Crystal record: MnZr3O (Cmcm)

MnZr3O was modelled from MgZr3O (Cmcm) by replacing Mg by Mn.

How was it computed?
Structure relaxed by r2SCAN in our DFT code. Relaxed separately: the hybrid HSE06 (our DFT code) and PBEsol (our DFT code).

Computing times, on virtual CPUs of a shared AMD EPYC server
Method | k-points | One run
r2SCAN (our DFT code) | 11×11×4 | 2 min on 1 CPU
PBEsol (our DFT code) | 11×11×4 | 78 s on 1 CPU
TM (VASP) | 11×11×4 | not given
r2SCAN+rVV10 (our DFT code) | 11×11×4 | 78 s on 1 CPU
HSE06 (our DFT code) | 10×10×4 | 55 s on 12 CPUs
One run is the wall time to compute the 10-atom cell from scratch, at fixed geometry with those k-points, plus any analysis of its bands, orbitals and charges, which differs between methods.

The properties listed below are for a state with no moment on Mn. The formation energy's elemental references include antiferromagnetic fcc Mn. HSE06 tends to make a metal's bands too wide and its moments too large, so a GGA is often nearer to measurement. The density of states is a broadened average over interpolated bands, and can be 20% or more from the value at the Fermi level itself.

Where are the atoms?
The crystal is orthorhombic (Cmcm). Its primitive cell in POSCAR format:
MnZr3O
1.0
1.6475 -5.6195 0
1.6475 5.6195 0
0 0 8.7206
O Mn Zr
2 2 6
Direct
0 0 0
0 0 0.5
0.742 0.258 0.25
0.258 0.742 0.75
0.0638 0.9362 0.25
0.9362 0.0638 0.75
0.6399 0.3601 0.5643
0.3601 0.6399 0.4357
0.3601 0.6399 0.0643
0.6399 0.3601 0.9357

What does the calculation predict?
Formation energy (eV/atom): r2SCAN gives −1.171, HSE06 gives −0.848, PBEsol gives −1.209
Volume per atom (Å³): r2SCAN gives 16.15, HSE06 gives 16.02, PBEsol gives 15.69
Bulk modulus (GPa): r2SCAN gives 163, PBEsol gives 168
Density of states at E_F (states/eV per atom): r2SCAN gives 0.54, HSE06 gives 0.33, PBEsol gives 0.70
Shear modulus (GPa): r2SCAN gives 90, PBEsol gives 87

It has no band gap in r2SCAN, and the states at the Fermi level are mainly Zr d and Mn d. It has none in HSE06 either. The machine-learned potential PET-MAD-S 1.6 disagrees on the shear modulus, giving 63 GPa.

What is known of its stability?
At 0 K, PBEsol finds no imaginary vibration at the zone centre.